Relaxed structures: WTiS2Te2

One point defect at a time was put into WTiS2Te2: Te-on-Ti antisite; W-on-Ti antisite; S-on-W antisite. The perfect cell has 24 atoms. Its lattice was held, and the atoms relaxed.

WTiS2Te2 (P-6m2), spin-polarized, relaxed in PBE+D3(BJ) (VASP):
{"group": "P-6m2", "cell": {"a": 3.407, "c": 12.437}, "sites": [["S", "2i", "2/3", "1/3", 0.1182], ["Te", "2h", "1/3", "2/3", 0.3495], ["Ti", "1c", "1/3", "2/3", 0], ["W", "1f", "2/3", "1/3", 0.5]]}

A neutral Te-on-Ti antisite in WTiS2Te2 (P-6m2), 24-atom cell, relaxed in PBE+D3(BJ) (VASP):
{"group": "P-6m2", "cell": {"a": 6.814, "c": 12.437}, "sites": [["S", "2h", "1/3", "2/3", 0.1182], ["S", "6n", 0.362, 0.181, 0.1235], ["Te", "1a", 0, 0, 0], ["Te", "2g", 0, 0, 0.349], ["Te", "6n", 0.001, 0.5005, 0.3502], ["Ti", "3j", 0.5003, 0.0005, 0], ["W", "1d", "1/3", "2/3", 0.5], ["W", "3k", 0.3325, 0.1663, 0.5]]}

A neutral W-on-Ti antisite in WTiS2Te2 (P-6m2), 24-atom cell, spin-polarized, relaxed in PBE+D3(BJ) (VASP):
{"group": "P-6m2", "cell": {"a": 6.814, "c": 12.437}, "sites": [["S", "2h", "1/3", "2/3", 0.1195], ["S", "6n", 0.3282, 0.1641, 0.1183], ["Te", "2g", 0, 0, 0.3498], ["Te", "6n", 0.5001, 0.0001, 0.3495], ["Ti", "3j", 0.0052, 0.5026, 0], ["W", "1a", 0, 0, 0], ["W", "1d", "1/3", "2/3", 0.5], ["W", "3k", 0.3337, 0.1668, 0.5]]}

A neutral S-on-W antisite in WTiS2Te2 (P-6m2), 24-atom cell, spin-polarized, relaxed in PBE+D3(BJ) (VASP):
{"group": "Amm2", "cell": {"a": 12.437, "b": 6.814, "c": 11.801}, "sites": [["S", "2b", 0.5, 0, 0.0747], ["S", "4c", 0.1159, 0, 0.6733], ["S", "4c", 0.1187, 0, 0.1721], ["S", "8f", 0.1186, 0.2494, 0.4218], ["Te", "4c", 0.3531, 0, 0.3294], ["Te", "4c", 0.3598, 0, 0.8362], ["Te", "8f", 0.3311, 0.2255, 0.5835], ["Ti", "2a", 0, 0, 0.3375], ["Ti", "2a", 0, 0, 0.842], ["Ti", "4d", 0, 0.2451, 0.0881], ["W", "2b", 0.5, 0, 0.6588], ["W", "4e", 0.5, 0.2303, 0.4339]]}
